Relaxed structures from a DFT study of Ni on Hf's site in HfO2 (P21/c)

They can include metastable forms and reference structures, such as a clean host or a free molecule. Learned potentials proposed many of the starting structures, and made any amorphous part.

A periodic cell (Hf47NiO96, charge -1, atomic moments summing to 1 μB), relaxed in r2SCAN:
144
Lattice="-4.249 10.3634 -5.2171 -4.249 -10.3634 -5.2171 -6.8419 0 10.4537" pbc="T T T"
Ni -7.484 0.155 -8.591
O -9.038 1.245 -8.004
O -8.664 -1.37 -7.689
O -6.852 -4.31 -7.028
O -6.825 0.857 -6.942
Hf -10.22 -0.237 -6.76
Hf -8.026 -2.819 -6.3
Hf -8.03 2.37 -6.319
O -6.305 -1.735 -6.009
O -6.315 3.455 -6.022
O -4.637 -8.968 -5.51
O -9.598 1.26 -5.362
O -4.492 -3.922 -5.335
O -4.483 1.255 -5.326
O -4.489 6.439 -5.335
O -9.117 -1.258 -5.088
O -7.288 -3.468 -4.396
O -7.297 1.723 -4.407
O -7.279 6.906 -4.409
Hf -5.522 -7.616 -4.167
Hf -10.685 -2.385 -4.127
Hf -5.573 -2.38 -4.124
Hf -5.576 2.805 -4.128
Hf -5.524 8.038 -4.141
Hf -8.448 -4.986 -3.684
Hf -3.357 -4.967 -3.694
Hf -8.465 0.216 -3.691
Hf -3.348 0.216 -3.683
Hf -8.458 5.411 -3.694
Hf -3.358 5.4 -3.692
O -6.743 -6.077 -3.407
O -11.855 -0.884 -3.404
O -6.753 -0.872 -3.408
O -6.753 4.307 -3.408
O -10.034 -3.856 -2.714
O -4.922 -3.859 -2.721
O -10.034 1.33 -2.728
O -4.94 1.333 -2.724
O -4.923 6.512 -2.725
O -4.447 -6.549 -2.493
O -9.549 -1.342 -2.48
O -4.448 -1.342 -2.487
O -9.556 3.843 -2.48
O -4.443 3.843 -2.489
O -7.726 -4.321 -1.791
O -2.614 -4.317 -1.799
O -12.828 0.856 -1.805
O -7.732 0.866 -1.793
O -2.638 0.863 -1.81
O -7.724 6.048 -1.797
Hf -6.006 -5.41 -1.532
Hf -11.123 -0.224 -1.512
Hf -6.009 -0.219 -1.517
Hf -6.005 4.965 -1.52
Hf -8.905 -2.817 -1.071
Hf -3.774 -2.808 -1.068
Hf -8.91 2.376 -1.068
Hf -3.784 2.372 -1.079
Hf -8.897 7.548 -1.074
O -7.184 -6.898 -0.791
O -12.291 -1.728 -0.789
O -7.187 -1.728 -0.796
O -2.084 -1.7 -0.8
O -7.188 3.46 -0.796
O -2.108 3.5 -0.794
O -7.175 8.64 -0.799
O -10.482 -3.923 -0.096
O -5.356 -3.928 -0.11
O -10.471 1.246 -0.105
O -5.358 1.254 -0.111
O -10.47 6.429 -0.103
O -5.347 6.431 -0.11
O -9.982 -6.439 0.128
O -4.867 -6.438 0.119
O -9.987 -1.263 0.134
O -4.879 -1.258 0.126
O -9.999 3.91 0.137
O -4.883 3.92 0.125
O -8.144 -8.653 0.799
O -8.16 -3.473 0.819
O -13.282 -3.449 0.831
O -8.155 1.713 0.815
O -3.039 1.714 0.806
O -8.158 6.891 0.813
O -13.336 1.69 0.854
Hf -6.436 -7.554 1.088
Hf -11.583 -2.361 1.099
Hf -6.44 -2.384 1.094
Hf -11.633 2.757 1.106
Hf -6.442 2.807 1.094
Hf -9.341 -4.976 1.546
Hf -9.336 0.216 1.534
Hf -4.208 0.213 1.527
Hf -9.348 5.387 1.542
O -7.62 -6.066 1.826
O -7.617 -0.877 1.813
O -2.501 -0.882 1.818
O -12.735 4.314 1.83
O -7.624 4.306 1.817
O -12.74 -0.83 1.853
O -5.788 -3.852 2.504
O -10.902 -3.847 2.505
O -10.893 1.324 2.516
O -5.776 1.325 2.494
O -10.912 6.518 2.508
O -10.426 -6.536 2.747
O -10.427 -1.343 2.735
O -5.302 -1.339 2.735
O -5.31 3.84 2.735
O -10.407 9.027 2.723
O -10.428 3.842 2.751
O -8.593 -4.326 3.435
O -8.586 0.865 3.426
O -3.441 0.884 3.402
O -8.602 6.052 3.432
Hf -11.983 -5.411 3.715
Hf -6.879 -5.425 3.723
Hf -11.958 -0.232 3.732
Hf -6.87 -0.224 3.701
Hf -11.983 4.965 3.714
Hf -6.885 4.97 3.703
Hf -9.767 -2.821 4.149
Hf -9.764 2.374 4.148
Hf -4.64 2.367 4.132
Hf -9.785 -8.055 4.187
Hf -9.785 7.589 4.158
O -8.065 -6.921 4.446
O -8.05 -1.727 4.422
O -8.044 3.455 4.425
O -6.206 1.253 5.09
O -5.737 -1.263 5.337
O -10.868 9.136 5.321
O -10.85 -6.417 5.353
O -10.837 -1.262 5.358
O -10.849 3.924 5.358
O -9.022 -3.467 6.038
O -9.015 1.719 6.038
Hf -7.308 -2.369 6.322
Hf -7.295 2.803 6.32
Hf -5.074 0.21 6.741
O -8.481 -0.875 7.039
O -8.48 4.309 7.033
O -6.628 1.309 7.673
Hf -7.717 -0.193 8.952

A periodic cell (Hf23NiO48, charge -1, atomic moments summing to 1 μB), relaxed in r2SCAN:
72
Lattice="5.9776 -5.1817 -5.2301 5.9776 5.1817 -5.2301 3.3847 0 10.4407" pbc="T T T"
O 8.42 0.825 -7.026
Hf 10.243 -0.175 -6.807
Hf 7.32 -2.764 -6.36
Hf 7.305 2.359 -6.341
O 9.017 -1.71 -6.036
O 10.822 1.263 -5.289
O 6.221 -1.268 -5.13
O 11.345 -1.23 -5.102
O 6.263 3.926 -5.14
O 8.065 -3.469 -4.452
O 8.03 1.744 -4.421
Hf 9.803 -2.34 -4.164
Hf 9.741 2.834 -4.168
Hf 6.863 0.211 -3.724
Hf 11.97 0.256 -3.7
O 8.591 -0.879 -3.438
O 5.291 1.287 -2.766
O 10.398 1.361 -2.721
O 5.091 -3.723 -2.598
O 5.82 -1.305 -2.527
O 10.909 -1.311 -2.501
O 5.652 3.736 -2.447
O 2.503 0.877 -1.82
O 7.604 0.872 -1.831
O 12.72 0.873 -1.793
O 7.592 -4.262 -1.654
Hf 4.222 -0.214 -1.555
Hf 14.441 -0.212 -1.569
Hf 9.316 -0.207 -1.537
Hf 6.396 -2.818 -1.115
Hf 6.424 2.38 -1.117
O 3.047 -1.743 -0.853
O 8.162 3.441 -0.864
O 8.142 -1.69 -0.811
O 4.857 1.275 -0.139
O 9.961 1.269 -0.131
O 5.332 -1.222 0.091
O 10.467 -1.237 0.095
O 12.269 1.747 0.788
O 7.156 1.751 0.812
O 7.131 -3.385 0.862
Ni 1.179 0.179 0.858
Hf 8.887 2.822 1.049
Hf 8.87 -2.358 1.056
Hf 5.981 0.228 1.514
Hf 11.107 0.234 1.503
O 2.595 -0.734 1.669
O 7.713 -0.831 1.788
O 12.808 -0.848 1.76
O 7.729 4.348 1.77
O 9.548 -3.834 2.47
O 4.438 1.379 2.485
O 9.521 1.353 2.468
O 4.863 -1.313 2.684
O 10.011 -1.323 2.697
O 10.035 3.853 2.697
O 6.723 0.862 3.426
Hf 3.234 -0.139 3.636
Hf 8.445 -0.213 3.687
Hf 5.547 -2.772 4.126
Hf 5.575 2.388 4.141
O 7.304 -1.75 4.381
O 7.326 3.458 4.402
O 9.193 -3.964 5.108
O 4.009 1.276 5.097
O 9.115 1.263 5.084
O 4.482 -1.238 5.32
O 6.318 1.748 6.034
Hf 8.055 -2.414 6.34
Hf 8.049 2.842 6.334
Hf 5.144 0.22 6.721
O 6.866 -0.872 6.998

A periodic cell (Hf23NiO48, charge +2), relaxed in HSE06:
72
Lattice="5.9776 -5.1817 -5.2301 5.9776 5.1817 -5.2301 3.3847 0 10.4407" pbc="T T T"
O 8.498 0.888 -7.041
Hf 10.198 -0.199 -6.743
Hf 7.331 2.371 -6.307
O 9.039 -1.762 -5.909
O 10.844 1.299 -5.374
O 6.252 -1.222 -5.151
O 11.383 -1.214 -5.1
O 6.146 4.096 -4.932
O 7.132 -3.847 -4.584
O 8.07 1.691 -4.435
Hf 9.739 2.826 -4.16
Hf 9.962 -2.28 -4.104
Hf 6.893 0.203 -3.715
Hf 12.046 0.272 -3.7
O 8.584 -0.974 -3.402
O 5.301 -4.026 -2.822
O 5.34 1.333 -2.716
O 10.461 1.345 -2.745
O 5.765 -1.373 -2.522
O 10.967 -1.301 -2.51
O 5.879 3.844 -2.442
O 7.547 -4.333 -1.98
O 2.537 0.941 -1.829
O 7.658 0.856 -1.832
O 12.82 0.951 -1.841
Hf 4.21 -0.192 -1.527
Hf 9.364 -0.219 -1.537
Hf 14.464 -0.232 -1.531
Hf 6.431 -2.8 -1.134
Hf 6.508 2.328 -1.076
O 3.036 -1.696 -0.79
O 8.159 -1.73 -0.84
O 8.168 3.482 -0.783
O 4.863 1.288 -0.098
O 10.018 1.266 -0.13
O 10.477 -1.251 0.082
O 5.359 -1.247 0.094
O 7.235 -3.509 0.691
O 7.204 1.703 0.795
O 12.365 1.68 0.755
Hf 8.897 -2.364 1.032
Hf 8.92 2.811 1.093
Hf 6.008 0.203 1.514
Hf 11.145 0.228 1.494
O 2.481 -0.85 1.804
O 7.697 -0.908 1.816
Ni 0.798 -0.045 1.832
O 7.746 4.3 1.848
O 12.793 -0.967 1.903
O 9.574 -3.819 2.453
O 9.584 1.339 2.477
O 4.416 1.366 2.474
O 4.839 -1.3 2.701
O 10.034 -1.282 2.66
O 10.046 3.864 2.778
O 6.744 0.877 3.39
Hf 3.328 -0.204 3.677
Hf 8.462 -0.178 3.682
Hf 10.739 -2.682 3.943
Hf 5.584 -2.782 4.135
Hf 5.596 2.37 4.145
O 7.308 -1.691 4.445
O 7.322 3.476 4.437
O 9.294 -3.769 5.065
O 4.003 1.254 5.071
O 9.132 1.306 5.098
O 4.507 -1.264 5.35
O 6.325 1.706 5.998
Hf 8.043 -2.339 6.31
Hf 8.047 2.812 6.324
Hf 5.149 0.222 6.728
O 6.852 -0.88 7.048

A periodic cell (Hf23NiO48, charge +1, net moment 1 μB), relaxed in HSE06:
72
Lattice="5.9776 -5.1817 -5.2301 5.9776 5.1817 -5.2301 3.3847 0 10.4407" pbc="T T T"
O 8.436 0.836 -7.002
Hf 10.203 -0.172 -6.758
Hf 7.332 2.378 -6.29
O 9.034 -1.78 -5.914
O 10.865 1.258 -5.316
O 6.249 -1.214 -5.152
O 11.39 -1.227 -5.089
O 6.212 4.05 -4.968
O 7.031 -3.756 -4.612
O 8.074 1.71 -4.417
Hf 4.673 -2.34 -4.085
Hf 9.963 -2.278 -4.112
Hf 9.781 2.815 -4.149
Hf 6.892 0.21 -3.718
Hf 12.043 0.27 -3.695
O 8.596 -0.96 -3.412
O 5.142 -3.828 -2.666
O 5.332 1.316 -2.724
O 10.468 1.343 -2.721
O 5.807 -1.319 -2.519
O 10.969 -1.301 -2.502
O 5.787 3.812 -2.439
O 7.549 -4.356 -2.042
O 2.525 0.919 -1.806
O 7.659 0.867 -1.832
O 12.836 0.955 -1.842
Hf 4.217 -0.203 -1.521
Hf 9.354 -0.221 -1.535
Hf 14.474 -0.245 -1.54
Hf 6.408 -2.839 -1.17
Hf 6.481 2.339 -1.094
O 8.162 -1.746 -0.86
O 3.068 -1.733 -0.811
O 8.156 3.484 -0.804
O 4.858 1.281 -0.103
O 10.003 1.263 -0.125
O 5.379 -1.258 0.09
O 10.474 -1.247 0.084
O 7.25 -3.532 0.669
O 7.197 1.705 0.788
O 12.337 1.705 0.783
Hf 8.893 -2.369 1.017
Hf 8.915 2.806 1.079
Hf 6.013 0.199 1.515
Hf 11.127 0.237 1.504
O 2.64 -0.867 1.778
O 7.705 -0.906 1.807
Ni 0.887 -0.128 1.754
O 7.742 4.288 1.85
O 12.787 -0.929 1.873
O 9.58 -3.828 2.436
O 4.432 1.372 2.47
O 9.562 1.35 2.48
O 4.925 -1.308 2.728
O 10.023 -1.294 2.662
O 10.055 3.858 2.762
O 6.758 0.892 3.389
Hf 3.337 -0.217 3.647
Hf 8.466 -0.188 3.692
Hf 10.727 -2.698 3.96
Hf 5.601 2.373 4.147
Hf 5.601 -2.78 4.152
O 7.325 3.485 4.449
O 7.296 -1.673 4.456
O 9.18 -3.759 5.033
O 4.019 1.253 5.058
O 9.127 1.305 5.105
O 4.497 -1.26 5.348
O 6.329 1.719 6.014
Hf 8.056 2.825 6.343
Hf 5.151 0.22 6.727
O 6.857 -0.867 7.053

A periodic cell (Hf23NiO48), relaxed in HSE06:
72
Lattice="5.9776 -5.1817 -5.2301 5.9776 5.1817 -5.2301 3.3847 0 10.4407" pbc="T T T"
O 8.509 0.896 -7.024
Hf 10.201 -0.236 -6.741
Hf 7.263 -2.86 -6.3
Hf 7.322 2.412 -6.308
O 8.991 -1.757 -5.974
O 10.844 1.274 -5.385
O 11.302 -1.28 -5.122
O 6.218 -1.201 -5.111
O 6.247 4.121 -5.023
O 8.045 1.741 -4.414
O 7.913 -3.608 -4.337
Hf 9.752 2.817 -4.156
Hf 9.688 -2.441 -4.117
Hf 6.872 0.236 -3.698
Hf 11.986 0.196 -3.727
O 8.569 -0.886 -3.417
O 5.436 -3.951 -2.822
O 10.406 1.327 -2.765
O 5.327 1.397 -2.713
O 5.783 -1.346 -2.505
O 10.89 -1.349 -2.514
O 5.934 3.926 -2.502
O 7.613 -4.36 -1.865
O 12.711 0.886 -1.866
O 2.518 0.878 -1.819
O 7.619 0.861 -1.802
Hf 4.22 -0.208 -1.533
Hf 9.344 -0.217 -1.539
Hf 14.474 -0.149 -1.527
Hf 6.438 -2.801 -1.128
Hf 6.474 2.382 -1.065
O 8.175 -1.751 -0.838
O 3.063 -1.71 -0.794
O 8.184 3.468 -0.789
O 4.88 1.25 -0.107
O 9.998 1.254 -0.126
O 5.379 -1.272 0.104
O 10.477 -1.253 0.111
O 7.21 -3.514 0.725
O 7.208 1.709 0.791
O 12.314 1.696 0.787
Hf 8.91 -2.387 1.063
Hf 8.918 2.822 1.1
Hf 6.021 0.218 1.509
Hf 11.127 0.213 1.529
O 7.721 -0.899 1.806
O 2.574 -0.837 1.836
Ni 1.001 0.114 1.822
O 7.718 4.297 1.813
O 12.84 -0.903 1.865
O 9.595 -3.867 2.417
O 4.452 1.311 2.495
O 9.58 1.332 2.49
O 4.895 -1.34 2.71
O 10.029 -1.349 2.728
O 10.041 3.854 2.741
O 6.78 0.904 3.377
Hf 3.404 -0.228 3.711
Hf 8.478 -0.21 3.696
Hf 5.587 -2.816 4.14
Hf 5.618 2.389 4.133
O 7.236 -1.644 4.437
O 7.33 3.511 4.435
O 8.956 -3.727 4.888
O 4.044 1.264 5.072
O 9.138 1.321 5.094
O 4.504 -1.254 5.346
O 6.373 1.737 6
Hf 8.087 -2.416 6.264
Hf 8.11 2.892 6.293
Hf 5.208 0.232 6.722
O 6.887 -0.883 7.036

A periodic cell (Hf23NiO48, charge -1, net moment 1 μB), relaxed in HSE06:
72
Lattice="5.9776 -5.1817 -5.2301 5.9776 5.1817 -5.2301 3.3847 0 10.4407" pbc="T T T"
O 8.487 0.905 -7.035
Hf 10.208 -0.23 -6.766
Hf 7.3 -2.85 -6.286
Hf 7.291 2.42 -6.302
O 9.012 -1.715 -6.028
O 10.839 1.273 -5.378
O 11.315 -1.259 -5.105
O 6.21 -1.208 -5.114
O 6.227 4.045 -5.063
O 7.981 -3.468 -4.417
O 8.033 1.746 -4.411
Hf 9.677 -2.417 -4.153
Hf 9.745 2.824 -4.154
Hf 6.864 0.228 -3.708
Hf 11.971 0.202 -3.716
O 8.584 -0.851 -3.423
O 5.411 -3.945 -2.801
O 10.398 1.34 -2.754
O 5.305 1.32 -2.739
O 5.79 -1.368 -2.51
O 10.889 -1.331 -2.495
O 5.774 3.8 -2.456
O 7.628 -4.344 -1.821
O 2.52 0.867 -1.829
O 7.604 0.86 -1.801
O 12.705 0.879 -1.846
Hf 4.223 -0.223 -1.548
Hf 9.332 -0.215 -1.535
Hf 14.469 -0.168 -1.518
Hf 6.437 -2.821 -1.126
Hf 6.43 2.371 -1.08
O 3.05 -1.715 -0.798
O 8.165 -1.745 -0.833
O 8.162 3.459 -0.804
O 4.87 1.247 -0.121
O 9.985 1.258 -0.125
O 5.365 -1.262 0.1
O 10.462 -1.252 0.115
O 7.191 -3.49 0.758
O 7.187 1.72 0.807
O 12.3 1.71 0.785
Hf 8.905 -2.385 1.073
Hf 8.895 2.825 1.091
Hf 6.007 0.222 1.512
Hf 11.115 0.222 1.532
O 7.717 -0.886 1.799
O 12.816 -0.876 1.816
O 2.595 -0.841 1.83
Ni 1 0.117 1.815
O 7.715 4.311 1.807
O 9.588 -3.868 2.422
O 4.445 1.327 2.485
O 9.551 1.344 2.49
O 4.911 -1.336 2.71
O 10.019 -1.338 2.726
O 10.039 3.857 2.722
O 6.761 0.892 3.39
Hf 3.385 -0.227 3.699
Hf 8.469 -0.212 3.697
Hf 5.582 -2.81 4.137
Hf 5.601 2.392 4.129
O 7.242 -1.66 4.426
O 7.306 3.499 4.424
O 8.971 -3.748 4.9
O 4.03 1.263 5.074
O 9.123 1.3 5.092
O 4.49 -1.255 5.337
O 6.35 1.735 6.005
Hf 8.089 -2.432 6.267
Hf 8.088 2.877 6.306
Hf 5.192 0.224 6.721
O 6.878 -0.897 7.024

A periodic cell (Hf23NiO48, charge -2, net moment 2 μB), relaxed in HSE06:
72
Lattice="5.9776 -5.1817 -5.2301 5.9776 5.1817 -5.2301 3.3847 0 10.4407" pbc="T T T"
O 8.452 0.856 -7.02
Hf 10.221 -0.205 -6.78
Hf 7.3 -2.856 -6.281
Hf 7.286 2.414 -6.304
O 9.017 -1.726 -6.041
O 10.855 1.239 -5.333
O 6.198 3.937 -5.173
O 11.324 -1.267 -5.111
O 6.22 -1.234 -5.111
O 7.995 -3.463 -4.426
O 8.033 1.737 -4.419
Hf 9.684 -2.412 -4.165
Hf 9.76 2.823 -4.14
Hf 6.862 0.224 -3.711
Hf 11.968 0.206 -3.707
O 8.588 -0.852 -3.424
O 5.246 -3.831 -2.689
O 5.303 1.327 -2.745
O 10.398 1.339 -2.732
O 5.818 -1.334 -2.505
O 10.882 -1.332 -2.497
O 5.767 3.814 -2.486
O 2.514 0.853 -1.828
O 7.606 0.872 -1.808
O 12.703 0.864 -1.827
O 7.643 -4.303 -1.746
Hf 4.226 -0.232 -1.545
Hf 9.325 -0.214 -1.53
Hf 14.47 -0.192 -1.527
Hf 6.437 -2.844 -1.117
Hf 6.419 2.384 -1.097
O 3.064 -1.744 -0.823
O 8.16 -1.72 -0.812
O 8.154 3.449 -0.809
O 4.869 1.246 -0.131
O 9.976 1.258 -0.12
O 5.363 -1.259 0.1
O 10.463 -1.249 0.116
O 7.17 -3.452 0.819
O 7.179 1.722 0.801
O 12.28 1.725 0.801
Hf 8.901 -2.384 1.074
Hf 8.896 2.819 1.076
Hf 6.003 0.213 1.513
Hf 11.114 0.22 1.535
Ni 1.018 0.139 1.718
O 2.689 -0.887 1.822
O 7.732 -0.864 1.795
O 12.82 -0.868 1.794
O 7.716 4.31 1.8
O 9.582 -3.873 2.435
O 4.451 1.334 2.48
O 9.54 1.347 2.489
O 4.98 -1.34 2.725
O 10.017 -1.349 2.725
O 10.05 3.85 2.686
O 6.762 0.89 3.396
Hf 3.342 -0.219 3.669
Hf 8.468 -0.225 3.699
Hf 5.584 -2.806 4.137
Hf 5.585 2.384 4.13
O 7.259 -1.68 4.42
O 7.266 3.501 4.414
O 8.981 -3.794 4.939
O 4.032 1.266 5.088
O 9.115 1.263 5.094
O 4.483 -1.252 5.323
O 6.349 1.728 6.006
Hf 8.088 -2.442 6.301
Hf 8.083 2.871 6.289
Hf 5.183 0.217 6.716
O 6.886 -0.888 7.014

A periodic cell (Hf23NiO48, charge -3, net moment 1 μB), relaxed in HSE06:
72
Lattice="5.9776 -5.1817 -5.2301 5.9776 5.1817 -5.2301 3.3847 0 10.4407" pbc="T T T"
O 8.411 0.822 -7.019
Hf 10.247 -0.179 -6.802
Hf 7.335 -2.831 -6.267
Hf 7.287 2.387 -6.326
O 9.025 -1.681 -6.056
O 10.846 1.243 -5.285
O 6.147 3.829 -5.216
O 6.217 -1.246 -5.123
O 11.359 -1.236 -5.105
O 8.045 -3.313 -4.409
O 8.021 1.764 -4.42
Hf 9.739 -2.34 -4.176
Hf 9.757 2.846 -4.145
Hf 6.862 0.221 -3.731
Hf 11.966 0.241 -3.692
O 8.618 -0.797 -3.435
O 5.3 1.286 -2.773
O 10.392 1.366 -2.709
O 5.09 -3.713 -2.577
O 5.838 -1.31 -2.526
O 10.888 -1.304 -2.491
O 5.632 3.722 -2.444
O 2.559 0.909 -1.872
O 7.593 0.874 -1.812
O 12.699 0.869 -1.798
O 7.592 -4.29 -1.599
Hf 4.228 -0.227 -1.569
Hf 9.311 -0.199 -1.527
Hf 14.458 -0.201 -1.534
Hf 6.406 -2.834 -1.111
Hf 6.406 2.384 -1.11
O 3.066 -1.754 -0.86
O 8.153 -1.702 -0.813
O 8.157 3.426 -0.848
O 4.86 1.264 -0.142
O 9.958 1.268 -0.118
O 5.347 -1.229 0.088
O 10.456 -1.238 0.11
Ni 1.196 0.147 0.756
O 7.16 1.75 0.816
O 12.251 1.754 0.806
O 7.131 -3.38 0.886
Hf 8.888 -2.376 1.072
Hf 8.887 2.831 1.056
Hf 5.987 0.224 1.516
Hf 11.103 0.23 1.525
O 2.703 -0.814 1.739
O 7.736 -0.825 1.775
O 12.809 -0.838 1.753
O 7.73 4.346 1.78
O 9.571 -3.868 2.459
O 4.444 1.37 2.477
O 9.52 1.363 2.478
O 4.976 -1.329 2.701
O 10.006 -1.349 2.713
O 10.054 3.86 2.677
O 6.742 0.879 3.406
Hf 3.228 -0.175 3.599
Hf 8.459 -0.228 3.692
Hf 5.56 -2.775 4.133
Hf 5.566 2.383 4.126
O 7.271 -1.702 4.394
O 7.244 3.495 4.392
O 9.005 -3.849 5.019
O 9.11 1.233 5.082
O 4.013 1.279 5.096
O 4.47 -1.242 5.311
O 6.328 1.731 5.997
Hf 8.082 -2.447 6.32
Hf 8.052 2.855 6.304
Hf 5.158 0.221 6.706
O 6.876 -0.879 6.993

A periodic cell (Hf23NiO48, charge -4), relaxed in HSE06:
72
Lattice="5.9776 -5.1817 -5.2301 5.9776 5.1817 -5.2301 3.3847 0 10.4407" pbc="T T T"
O 8.398 0.794 -7.018
Hf 10.243 -0.214 -6.797
Hf 7.302 -2.861 -6.346
Hf 7.279 2.396 -6.317
O 9.024 -1.725 -6.089
O 10.816 1.205 -5.28
O 6.13 3.812 -5.285
O 6.238 -1.27 -5.143
O 11.336 -1.297 -5.099
O 8.062 -3.425 -4.586
O 8.004 1.75 -4.411
Hf 9.701 -2.402 -4.175
Hf 9.749 2.824 -4.147
Hf 6.856 0.189 -3.737
Hf 11.972 0.217 -3.729
O 8.614 -0.825 -3.465
Ni 7.598 -4.095 -3.004
O 5.296 1.274 -2.785
O 10.378 1.335 -2.714
O 5.03 -3.741 -2.587
O 5.81 -1.317 -2.545
O 10.876 -1.328 -2.502
O 5.635 3.697 -2.457
O 2.517 0.839 -1.885
O 7.574 0.812 -1.808
O 12.682 0.819 -1.815
Hf 4.224 -0.256 -1.583
Hf 9.316 -0.229 -1.545
Hf 14.471 -0.221 -1.538
O 7.37 -4.626 -1.258
Hf 6.418 -2.86 -1.123
Hf 6.408 2.36 -1.123
O 3.055 -1.764 -0.853
O 8.22 3.297 -0.877
O 8.162 -1.751 -0.821
O 4.865 1.227 -0.165
O 9.974 1.228 -0.12
O 5.342 -1.257 0.066
O 10.458 -1.262 0.095
O 7.159 1.727 0.811
O 12.268 1.725 0.785
O 7.094 -3.336 0.948
Hf 8.892 2.795 1.044
Hf 8.881 -2.396 1.057
Hf 6.003 0.189 1.502
Hf 11.118 0.211 1.52
O 12.812 -0.859 1.738
O 7.74 4.327 1.745
O 2.737 -0.873 1.802
O 7.772 -0.818 1.757
O 9.579 -3.891 2.402
O 4.539 1.337 2.456
O 9.525 1.347 2.475
O 10.064 3.842 2.644
O 5.03 -1.363 2.704
O 10.012 -1.369 2.685
O 6.776 0.858 3.409
Hf 3.238 -0.231 3.622
Hf 8.469 -0.243 3.685
Hf 5.578 -2.816 4.112
Hf 5.576 2.363 4.106
O 7.277 -1.719 4.377
O 7.219 3.496 4.374
O 8.991 -3.822 4.909
O 9.108 1.205 5.084
O 4.011 1.258 5.058
O 4.484 -1.272 5.299
O 6.336 1.717 5.987
Hf 8.11 -2.488 6.292
Hf 8.08 2.859 6.274
Hf 5.177 0.189 6.674
O 6.884 -0.911 6.965

A periodic cell (Hf23NiO48, charge -3, net moment 1 μB), relaxed in HSE06:
72
Lattice="5.9776 -5.1817 -5.2301 5.9776 5.1817 -5.2301 3.3847 0 10.4407" pbc="T T T"
O 8.418 0.809 -7.025
Hf 10.228 -0.229 -6.779
Hf 7.334 -2.865 -6.295
Hf 7.283 2.387 -6.313
O 9.018 -1.705 -6.051
O 10.871 1.202 -5.296
O 6.143 3.803 -5.259
O 6.245 -1.275 -5.121
O 11.361 -1.277 -5.101
O 8.191 -3.491 -4.552
O 8.039 1.703 -4.434
Hf 9.763 -2.386 -4.181
Hf 9.755 2.815 -4.138
Hf 6.868 0.194 -3.725
Hf 11.982 0.209 -3.693
Ni 6.748 -4.22 -3.543
O 8.597 -0.884 -3.418
O 5.311 1.269 -2.77
O 10.402 1.328 -2.712
O 5.055 -3.787 -2.588
O 5.807 -1.323 -2.506
O 10.898 -1.332 -2.492
O 5.645 3.708 -2.444
O 2.53 0.858 -1.878
O 7.62 0.857 -1.824
O 12.723 0.857 -1.812
O 7.597 -4.303 -1.692
Hf 4.219 -0.241 -1.556
Hf 9.329 -0.231 -1.528
Hf 14.481 -0.238 -1.52
Hf 6.405 -2.831 -1.101
Hf 6.421 2.357 -1.118
O 3.062 -1.762 -0.838
O 8.149 -1.723 -0.807
O 8.148 3.424 -0.812
O 4.898 1.233 -0.151
O 9.976 1.247 -0.122
O 5.353 -1.262 0.096
O 10.455 -1.262 0.107
O 7.181 1.714 0.81
O 12.276 1.722 0.794
O 7.158 -3.429 0.851
Hf 8.905 -2.399 1.073
Hf 8.899 2.804 1.061
Hf 6.009 0.194 1.517
Hf 11.123 0.211 1.529
O 2.716 -0.934 1.833
O 7.751 -0.858 1.78
O 12.809 -0.878 1.764
O 7.733 4.307 1.796
O 9.576 -3.887 2.451
O 4.46 1.33 2.477
O 9.528 1.338 2.483
O 5.034 -1.354 2.717
O 10.022 -1.368 2.71
O 10.068 3.841 2.657
O 6.767 0.868 3.4
Hf 3.268 -0.237 3.603
Hf 8.479 -0.242 3.689
Hf 5.584 -2.808 4.129
Hf 5.577 2.358 4.13
O 7.295 -1.718 4.411
O 7.219 3.503 4.407
O 9.057 -3.876 5.011
O 9.115 1.201 5.089
O 4.016 1.261 5.094
O 4.476 -1.266 5.296
O 6.344 1.703 5.991
Hf 8.091 -2.442 6.306
Hf 8.083 2.845 6.29
Hf 5.162 0.2 6.692
O 6.879 -0.9 6.995

A periodic cell (Hf23NiO48, charge -1, net moment 3 μB), relaxed in HSE06:
72
Lattice="5.9776 -5.1817 -5.2301 5.9776 5.1817 -5.2301 3.3847 0 10.4407" pbc="T T T"
O 8.471 0.872 -7.031
Hf 10.216 -0.215 -6.772
Hf 7.309 -2.842 -6.288
Hf 7.295 2.397 -6.305
O 9.018 -1.729 -6.032
O 10.848 1.257 -5.347
O 11.329 -1.256 -5.107
O 6.218 -1.247 -5.107
O 6.226 3.952 -5.114
O 8.028 -3.473 -4.427
O 8.039 1.726 -4.422
Hf 9.725 -2.395 -4.149
Hf 9.739 2.833 -4.147
Hf 6.865 0.219 -3.709
Hf 11.977 0.213 -3.703
O 8.589 -0.862 -3.419
O 5.304 -3.876 -2.725
O 5.305 1.32 -2.741
O 10.412 1.346 -2.738
O 5.794 -1.348 -2.505
O 10.892 -1.331 -2.493
O 5.763 3.821 -2.489
O 7.619 -4.284 -1.864
O 2.514 0.864 -1.825
O 7.612 0.876 -1.814
O 12.728 0.877 -1.822
Hf 4.224 -0.22 -1.541
Hf 9.327 -0.215 -1.53
Hf 14.469 -0.206 -1.513
Hf 6.432 -2.828 -1.115
Hf 6.428 2.384 -1.099
O 3.055 -1.73 -0.816
O 8.153 -1.72 -0.81
O 8.149 3.472 -0.809
O 4.875 1.256 -0.128
O 9.981 1.258 -0.125
O 5.353 -1.252 0.109
O 10.462 -1.256 0.113
O 7.193 -3.485 0.774
O 7.186 1.72 0.797
O 12.287 1.721 0.794
Hf 8.902 -2.383 1.079
Hf 8.899 2.82 1.079
Hf 6.009 0.218 1.513
Hf 11.117 0.217 1.529
Ni 0.936 0.234 1.571
O 7.718 -0.882 1.803
O 12.819 -0.874 1.797
O 2.591 -0.842 1.79
O 7.72 4.305 1.816
O 9.563 -3.859 2.474
O 4.451 1.339 2.486
O 9.543 1.341 2.488
O 4.91 -1.327 2.717
O 10.026 -1.34 2.725
O 10.042 3.851 2.71
O 6.754 0.871 3.406
Hf 3.327 -0.208 3.659
Hf 8.472 -0.224 3.699
Hf 5.576 -2.803 4.136
Hf 5.588 2.378 4.137
O 7.291 -1.721 4.411
O 7.292 3.478 4.419
O 9.097 -3.903 5.091
O 4.009 1.259 5.088
O 9.121 1.263 5.095
O 4.488 -1.255 5.329
O 6.332 1.726 6.016
Hf 8.068 -2.42 6.301
Hf 8.072 2.852 6.307
Hf 5.165 0.216 6.729
O 6.872 -0.888 7.016
